Relaxed structures: C4O2S4

Hydrostatic pressure was applied to C4O2S4. The atoms and the lattice relaxed at each pressure.

C4O2S4 (P21/c), relaxed in HSE06+D3 (VASP):
{"group": "P2_1/c", "cell": {"a": 4.058, "b": 10.899, "c": 8.438, "beta": 105.35}, "sites": [["C", "4e", 0.0961, 0.5923, 0.255], ["C", "4e", 0.4663, 0.0564, 0.9661], ["O", "4e", 0.1093, 0.1365, 0.3619], ["S", "4e", 0.1902, 0.066, 0.7728], ["S", "4e", 0.331, 0.6799, 0.4229]]}

C4O2S4 (P21/c), relaxed in rVV10 (our DFT code):
{"group": "P2_1/c", "cell": {"a": 3.869, "b": 10.722, "c": 8.106, "beta": 101.32}, "sites": [["C", "4e", 0.0933, 0.5857, 0.2427], ["C", "4e", 0.4801, 0.0584, 0.9661], ["O", "4e", 0.1169, 0.1258, 0.3773], ["S", "4e", 0.2279, 0.0755, 0.7639], ["S", "4e", 0.3051, 0.6818, 0.416]]}

C4O2S4 (P21/c), relaxed in r2SCAN+D3(BJ) (our DFT code):
{"group": "P2_1/c", "cell": {"a": 3.875, "b": 10.734, "c": 8.21, "beta": 102.39}, "sites": [["C", "4e", 0.0879, 0.5885, 0.2497], ["C", "4e", 0.4751, 0.0578, 0.966], ["O", "4e", 0.1229, 0.1299, 0.3675], ["S", "4e", 0.2111, 0.0718, 0.7686], ["S", "4e", 0.311, 0.6813, 0.4203]]}

C4O2S4 (P21/c), relaxed in r2SCAN+D3(BJ)-ATM (our DFT code):
{"group": "P2_1/c", "cell": {"a": 3.895, "b": 10.764, "c": 8.263, "beta": 102.77}, "sites": [["C", "4e", 0.0865, 0.5895, 0.2517], ["C", "4e", 0.4743, 0.0575, 0.9657], ["O", "4e", 0.1244, 0.1314, 0.3646], ["S", "4e", 0.2077, 0.0706, 0.7694], ["S", "4e", 0.3118, 0.6812, 0.4222]]}

C4O2S4 (P21/c), at 0.5 GPa, relaxed in HSE06+D3 (VASP):
{"group": "P2_1/c", "cell": {"a": 3.928, "b": 10.773, "c": 8.238, "beta": 103.36}, "sites": [["C", "4e", 0.1007, 0.5864, 0.2469], ["C", "4e", 0.4752, 0.0575, 0.9666], ["O", "4e", 0.1053, 0.1278, 0.3733], ["S", "4e", 0.2158, 0.0719, 0.7687], ["S", "4e", 0.3157, 0.6791, 0.4163]]}

C4O2S4 (P21/c), at 0.5 GPa, relaxed in rVV10 (our DFT code):
{"group": "P2_1/c", "cell": {"a": 3.816, "b": 10.632, "c": 8.023, "beta": 100.7}, "sites": [["C", "4e", 0.0917, 0.5853, 0.2412], ["C", "4e", 0.4813, 0.059, 0.966], ["O", "4e", 0.1213, 0.1251, 0.3795], ["S", "4e", 0.2312, 0.0767, 0.7623], ["S", "4e", 0.3023, 0.6828, 0.4149]]}

C4O2S4 (P21/c), at 0.5 GPa, relaxed in r2SCAN+D3(BJ) (our DFT code):
{"group": "P2_1/c", "cell": {"a": 3.815, "b": 10.634, "c": 8.068, "beta": 101.28}, "sites": [["C", "4e", 0.0877, 0.5862, 0.2461], ["C", "4e", 0.4791, 0.0585, 0.9659], ["O", "4e", 0.1257, 0.1263, 0.3724], ["S", "4e", 0.2219, 0.0745, 0.7658], ["S", "4e", 0.3036, 0.6817, 0.4177]]}

C4O2S4 (P21/c), at 0.5 GPa, relaxed in r2SCAN+D3(BJ)-ATM (our DFT code):
{"group": "P2_1/c", "cell": {"a": 3.826, "b": 10.669, "c": 8.106, "beta": 101.55}, "sites": [["C", "4e", 0.0886, 0.5867, 0.2468], ["C", "4e", 0.4779, 0.0583, 0.966], ["O", "4e", 0.1235, 0.1272, 0.3716], ["S", "4e", 0.2195, 0.0738, 0.7665], ["S", "4e", 0.3063, 0.6814, 0.4181]]}

C4O2S4 (P21/c), at 1 GPa, relaxed in HSE06+D3 (VASP):
{"group": "P2_1/c", "cell": {"a": 3.854, "b": 10.66, "c": 8.124, "beta": 102.43}, "sites": [["C", "4e", 0.1003, 0.5849, 0.2438], ["C", "4e", 0.4779, 0.0583, 0.9667], ["O", "4e", 0.1079, 0.1256, 0.3777], ["S", "4e", 0.2232, 0.0743, 0.7666], ["S", "4e", 0.3104, 0.6799, 0.4138]]}

C4O2S4 (P21/c), at 1 GPa, relaxed in rVV10 (our DFT code):
{"group": "P2_1/c", "cell": {"a": 3.778, "b": 10.55, "c": 7.953, "beta": 100.22}, "sites": [["C", "4e", 0.0887, 0.5851, 0.2406], ["C", "4e", 0.4829, 0.0594, 0.9656], ["O", "4e", 0.1277, 0.1246, 0.3801], ["S", "4e", 0.2345, 0.0774, 0.7606], ["S", "4e", 0.2979, 0.6838, 0.415]]}

C4O2S4 (P21/c), at 1 GPa, relaxed in r2SCAN+D3(BJ) (our DFT code):
{"group": "P2_1/c", "cell": {"a": 3.764, "b": 10.557, "c": 7.983, "beta": 100.66}, "sites": [["C", "4e", 0.0869, 0.5854, 0.2441], ["C", "4e", 0.4807, 0.059, 0.9659], ["O", "4e", 0.1286, 0.1251, 0.3753], ["S", "4e", 0.2265, 0.0759, 0.764], ["S", "4e", 0.3004, 0.6824, 0.4163]]}

C4O2S4 (P21/c), at 1 GPa, relaxed in r2SCAN+D3(BJ)-ATM (our DFT code):
{"group": "P2_1/c", "cell": {"a": 3.779, "b": 10.58, "c": 8.015, "beta": 100.92}, "sites": [["C", "4e", 0.0865, 0.5859, 0.2451], ["C", "4e", 0.48, 0.0588, 0.9658], ["O", "4e", 0.1287, 0.1259, 0.3739], ["S", "4e", 0.2242, 0.0752, 0.7646], ["S", "4e", 0.3015, 0.6823, 0.4172]]}

C4O2S4 (P21/c), at 1.5 GPa, relaxed in HSE06+D3 (VASP):
{"group": "P2_1/c", "cell": {"a": 3.801, "b": 10.556, "c": 8.046, "beta": 101.91}, "sites": [["C", "4e", 0.0964, 0.5847, 0.2427], ["C", "4e", 0.4794, 0.0589, 0.9665], ["O", "4e", 0.1156, 0.1251, 0.3791], ["S", "4e", 0.2256, 0.0755, 0.765], ["S", "4e", 0.3055, 0.6811, 0.4134]]}

C4O2S4 (P21/c), at 1.5 GPa, relaxed in rVV10 (our DFT code):
{"group": "P2_1/c", "cell": {"a": 3.745, "b": 10.484, "c": 7.898, "beta": 99.86}, "sites": [["C", "4e", 0.0866, 0.5851, 0.24], ["C", "4e", 0.4835, 0.0597, 0.9654], ["O", "4e", 0.1323, 0.1246, 0.3808], ["S", "4e", 0.2356, 0.078, 0.7594], ["S", "4e", 0.2959, 0.6847, 0.4148]]}

C4O2S4 (P21/c), at 1.5 GPa, relaxed in r2SCAN+D3(BJ) (our DFT code):
{"group": "P2_1/c", "cell": {"a": 3.73, "b": 10.476, "c": 7.92, "beta": 100.3}, "sites": [["C", "4e", 0.0837, 0.5856, 0.2435], ["C", "4e", 0.4814, 0.0595, 0.9656], ["O", "4e", 0.1348, 0.1252, 0.3759], ["S", "4e", 0.2274, 0.0765, 0.7626], ["S", "4e", 0.2977, 0.6835, 0.4163]]}

C4O2S4 (P21/c), at 1.5 GPa, relaxed in r2SCAN+D3(BJ)-ATM (our DFT code):
{"group": "P2_1/c", "cell": {"a": 3.742, "b": 10.501, "c": 7.943, "beta": 100.45}, "sites": [["C", "4e", 0.0845, 0.5857, 0.2439], ["C", "4e", 0.4809, 0.0593, 0.9657], ["O", "4e", 0.1333, 0.1255, 0.3754], ["S", "4e", 0.2266, 0.0761, 0.7631], ["S", "4e", 0.2988, 0.6833, 0.4165]]}
